Relaxed structures: YNiC2

In YNiC2, one Ni atom in 8 was replaced by Pd or Pt. All runs used one cell of 32 atoms, in which the atoms and the lattice relaxed.

Pd substituting for Ni in YNiC2 (Amm2), 1 in 8, relaxed in r2SCAN (VASP):
{"group": "Fmm2", "cell": {"a": 9.042, "b": 14.409, "c": 12.116}, "sites": [["C", "8d", 0.0755, 0, 0.2684], ["C", "8d", 0.0761, 0, 0.7767], ["C", "8d", 0.169, 0, 0.0271], ["C", "8d", 0.1821, 0, 0.5336], ["C", "16e", 0.076, 0.2495, 0.2767], ["C", "16e", 0.1742, 0.2493, 0.5265], ["Ni", "4a", 0, 0, 0.9309], ["Ni", "8b", 0.25, 0.25, 0.1814], ["Ni", "8c", 0, 0.2484, 0.4317], ["Ni", "8d", 0.2493, 0, 0.1832], ["Pd", "4a", 0, 0, 0.4321], ["Y", "8c", 0, 0.1256, 0.6292], ["Y", "8c", 0, 0.1261, 0.1257], ["Y", "16e", 0.2467, 0.126, 0.8755]]}

Pd substituting for Ni in YNiC2 (Amm2), 1 in 8, relaxed in PBEsol (VASP):
{"group": "Fmm2", "cell": {"a": 9.025, "b": 14.185, "c": 12.005}, "sites": [["C", "8d", 0.0761, 0, 0.2684], ["C", "8d", 0.0766, 0, 0.7766], ["C", "8d", 0.1688, 0, 0.0269], ["C", "8d", 0.1812, 0, 0.533], ["C", "16e", 0.0764, 0.2494, 0.2767], ["C", "16e", 0.1737, 0.2494, 0.5265], ["Ni", "4a", 0, 0, 0.9311], ["Ni", "8b", 0.25, 0.25, 0.1818], ["Ni", "8c", 0, 0.248, 0.4321], ["Ni", "8d", 0.2496, 0, 0.1831], ["Pd", "4a", 0, 0, 0.4319], ["Y", "8c", 0, 0.1255, 0.6293], ["Y", "8c", 0, 0.1261, 0.1257], ["Y", "16e", 0.2465, 0.1259, 0.8756]]}

Pt substituting for Ni in YNiC2 (Amm2), 1 in 8, relaxed in r2SCAN (VASP):
{"group": "Fmm2", "cell": {"a": 9.033, "b": 14.437, "c": 12.125}, "sites": [["C", "8d", 0.0762, 0, 0.7763], ["C", "8d", 0.0768, 0, 0.2694], ["C", "8d", 0.1691, 0, 0.0269], ["C", "8d", 0.1815, 0, 0.5338], ["C", "16e", 0.076, 0.2493, 0.2768], ["C", "16e", 0.1742, 0.2495, 0.5266], ["Ni", "4a", 0, 0, 0.9303], ["Ni", "8b", 0.25, 0.25, 0.1815], ["Ni", "8c", 0, 0.2487, 0.4318], ["Ni", "8d", 0.2496, 0, 0.1824], ["Pt", "4a", 0, 0, 0.4325], ["Y", "8c", 0, 0.1256, 0.126], ["Y", "8c", 0, 0.1262, 0.6296], ["Y", "16e", 0.2463, 0.126, 0.8751]]}

Pt substituting for Ni in YNiC2 (Amm2), 1 in 8, relaxed in PBEsol (VASP):
{"group": "Fmm2", "cell": {"a": 9.019, "b": 14.207, "c": 12.018}, "sites": [["C", "8d", 0.0767, 0, 0.7762], ["C", "8d", 0.0773, 0, 0.2693], ["C", "8d", 0.1688, 0, 0.0267], ["C", "8d", 0.1808, 0, 0.5333], ["C", "16e", 0.0765, 0.2491, 0.2768], ["C", "16e", 0.1738, 0.2496, 0.5266], ["Ni", "4a", 0, 0, 0.9305], ["Ni", "8b", 0.25, 0.25, 0.1818], ["Ni", "8c", 0, 0.248, 0.4321], ["Ni", "8d", 0.2499, 0, 0.1824], ["Pt", "4a", 0, 0, 0.4324], ["Y", "8c", 0, 0.1256, 0.1258], ["Y", "8c", 0, 0.1261, 0.6298], ["Y", "16e", 0.246, 0.1259, 0.8752]]}
